Relaxed structures: AgAlSe2

The Al and Ag atoms of AgAlSe2 were arranged in different patterns on the sites that they share. All patterns used one cell of 16 atoms with 8 of these sites, and the atoms and the lattice relaxed.

AgAlSe2 (Fdd2), relaxed in r2SCAN (VASP):
{"group": "Fdd2", "cell": {"a": 8.481, "b": 8.482, "c": 10.929}, "sites": [["Ag", "8a", 0, 0, 0.9999], ["Al", "8a", 0, 0, 0.5001], ["Se", "16b", 0.0187, 0.2689, 0.875]]}

AgAlSe2 (P-4m2), relaxed in r2SCAN (VASP):
{"group": "P-4m2", "cell": {"a": 3.938, "c": 6.33}, "sites": [["Ag", "1d", 0, 0, 0.5], ["Al", "1b", 0.5, 0.5, 0], ["Se", "2g", 0, 0.5, 0.2201]]}

AgAlSe2 (Cm), relaxed in r2SCAN (VASP):
{"group": "Cm", "cell": {"a": 7.081, "b": 4.087, "c": 7.318, "beta": 108.81}, "sites": [["Ag", "2a", 0.0005, 0, 0.0013], ["Al", "2a", 0.4926, 0, 0.4781], ["Se", "2a", 0.3729, 0.5, 0.6189], ["Se", "2a", 0.3839, 0, 0.1517]]}

AgAlSe2 (Cm), relaxed in PBEsol (VASP) (doubtful: it relaxed to a cell whose proportions differ from the given one's by over 8%):
{"group": "Cm", "cell": {"a": 7.134, "b": 4.116, "c": 7.14, "beta": 109.47}, "sites": [["Ag", "2a", 0.4965, 0.5, 0.9883], ["Al", "2a", 0.0066, 0.5, 0.5209], ["Se", "2a", 0.1207, 0.5, 0.8609], ["Se", "2a", 0.1262, 0, 0.3799]]}

AgAlSe2 (Amm2), relaxed in r2SCAN (VASP):
{"group": "Amm2", "cell": {"a": 8.362, "b": 8.119, "c": 11.786}, "sites": [["Ag", "4c", 0.2633, 0, 0.9869], ["Ag", "4e", 0.5, 0.2314, 0.2491], ["Al", "4c", 0.2532, 0, 0.5195], ["Al", "4d", 0, 0.2313, 0.7418], ["Se", "2a", 0, 0, 0.3708], ["Se", "2a", 0, 0, 0.8631], ["Se", "2b", 0.5, 0, 0.412], ["Se", "2b", 0.5, 0, 0.8604], ["Se", "8f", 0.2312, 0.2485, 0.6248]]}
